Relaxed structures: Na2La2Ti3O10

Biaxial strain was applied to Na2La2Ti3O10 in the (001) plane. Positive strain is tensile. The atoms and the rest of the lattice relaxed, so that the only stress is the imposed one.

Na2La2Ti3O10 (I4/mmm), unstable to distortion according to a learned potential, relaxed in PBEsol (VASP):
{"group": "I4/mmm", "cell": {"a": 3.829, "c": 28.485}, "sites": [["La", "4e", 0, 0, 0.4252], ["Na", "4e", 0, 0, 0.2886], ["O", "4c", 0, 0.5, 0], ["O", "4e", 0, 0, 0.0674], ["O", "4e", 0, 0, 0.2086], ["O", "8g", 0, 0.5, 0.1328], ["Ti", "2a", 0, 0, 0], ["Ti", "4e", 0, 0, 0.1474]]}

Na2La2Ti3O10 (I4/mmm), +1.5% biaxial strain in the (001) plane, relaxed in PBEsol (VASP):
{"group": "I4/mmm", "cell": {"a": 3.886, "c": 28.091}, "sites": [["La", "4e", 0, 0, 0.4252], ["Na", "4e", 0, 0, 0.2894], ["O", "4c", 0, 0.5, 0], ["O", "4e", 0, 0, 0.0677], ["O", "4e", 0, 0, 0.2086], ["O", "8g", 0, 0.5, 0.1327], ["Ti", "2a", 0, 0, 0], ["Ti", "4e", 0, 0, 0.1467]]}

Na2La2Ti3O10 (I4/mmm), +3% biaxial strain in the (001) plane, relaxed in PBEsol (VASP):
{"group": "I4/mmm", "cell": {"a": 3.944, "c": 27.753}, "sites": [["La", "4e", 0, 0, 0.4251], ["Na", "4e", 0, 0, 0.2902], ["O", "4c", 0, 0.5, 0], ["O", "4e", 0, 0, 0.068], ["O", "4e", 0, 0, 0.2086], ["O", "8g", 0, 0.5, 0.1326], ["Ti", "2a", 0, 0, 0], ["Ti", "4e", 0, 0, 0.1461]]}

Na2La2Ti3O10 (I4/mmm), +4.5% biaxial strain in the (001) plane, relaxed in PBEsol (VASP):
{"group": "I4/mmm", "cell": {"a": 4.001, "c": 27.463}, "sites": [["La", "4e", 0, 0, 0.425], ["Na", "4e", 0, 0, 0.2909], ["O", "4c", 0, 0.5, 0], ["O", "4e", 0, 0, 0.0682], ["O", "4e", 0, 0, 0.2087], ["O", "8g", 0, 0.5, 0.1325], ["Ti", "2a", 0, 0, 0], ["Ti", "4e", 0, 0, 0.1456]]}

Na2La2Ti3O10 (I4/mmm), +4.5% biaxial strain in the (001) plane, other dimensions held, relaxed in PBEsol (VASP):
{"group": "I4/mmm", "cell": {"a": 4.001, "c": 28.485}, "sites": [["La", "4e", 0, 0, 0.426], ["Na", "4e", 0, 0, 0.2893], ["O", "4c", 0, 0.5, 0], ["O", "4e", 0, 0, 0.0666], ["O", "4e", 0, 0, 0.2047], ["O", "8g", 0, 0.5, 0.1301], ["Ti", "2a", 0, 0, 0], ["Ti", "4e", 0, 0, 0.1432]]}
